Relaxed structures: KLiSe

In KLiSe, every K atom was replaced by Na, Rb or Cs. Each began in the structure of KLiSe, and the atoms and the lattice relaxed within its symmetry.

NaLiSe (P4/nmm), relaxed in PBEsol (VASP):
{"group": "P4/nmm", "origin": 2, "cell": {"a": 4.172, "c": 6.796}, "sites": [["Li", "2a", 0.25, 0.75, 0], ["Na", "2c", 0.25, 0.25, 0.3493], ["Se", "2c", 0.25, 0.25, 0.7797]]}

NaLiSe (P4/nmm), relaxed in LDA (GPAW):
{"group": "P4/nmm", "origin": 2, "cell": {"a": 4.103, "c": 6.699}, "sites": [["Li", "2a", 0.25, 0.75, 0], ["Na", "2c", 0.25, 0.25, 0.3496], ["Se", "2c", 0.25, 0.25, 0.7776]]}

RbLiSe (P4/nmm), relaxed in LDA (GPAW):
{"group": "P4/nmm", "origin": 2, "cell": {"a": 4.487, "c": 7.295}, "sites": [["Li", "2a", 0.25, 0.75, 0], ["Rb", "2c", 0.25, 0.25, 0.3411], ["Se", "2c", 0.25, 0.25, 0.817]]}

RbLiSe (P4/nmm), relaxed in SCAN (VASP):
{"group": "P4/nmm", "origin": 2, "cell": {"a": 4.599, "c": 7.488}, "sites": [["Li", "2a", 0.25, 0.75, 0], ["Rb", "2c", 0.25, 0.25, 0.3401], ["Se", "2c", 0.25, 0.25, 0.8195]]}

CsLiSe (P4/nmm), relaxed in LDA (GPAW):
{"group": "P4/nmm", "origin": 2, "cell": {"a": 4.551, "c": 7.695}, "sites": [["Cs", "2c", 0.25, 0.25, 0.3461], ["Li", "2a", 0.25, 0.75, 0], ["Se", "2c", 0.25, 0.25, 0.8307]]}

CsLiSe (P4/nmm), relaxed in SCAN (VASP):
{"group": "P4/nmm", "origin": 2, "cell": {"a": 4.682, "c": 7.929}, "sites": [["Cs", "2c", 0.25, 0.25, 0.3435], ["Li", "2a", 0.25, 0.75, 0], ["Se", "2c", 0.25, 0.25, 0.834]]}

RbLiSe (P4/nmm), held on the lattice of KLiSe, relaxed in LDA (GPAW):
{"group": "P4/nmm", "origin": 2, "cell": {"a": 4.376, "c": 7.036}, "sites": [["Li", "2a", 0.25, 0.75, 0], ["Rb", "2c", 0.25, 0.25, 0.3455], ["Se", "2c", 0.25, 0.25, 0.8159]]}

RbLiSe (P4/nmm), held on the lattice of KLiSe, relaxed in SCAN (VASP):
{"group": "P4/nmm", "origin": 2, "cell": {"a": 4.49, "c": 7.211}, "sites": [["Li", "2a", 0.25, 0.75, 0], ["Rb", "2c", 0.25, 0.25, 0.3448], ["Se", "2c", 0.25, 0.25, 0.8183]]}
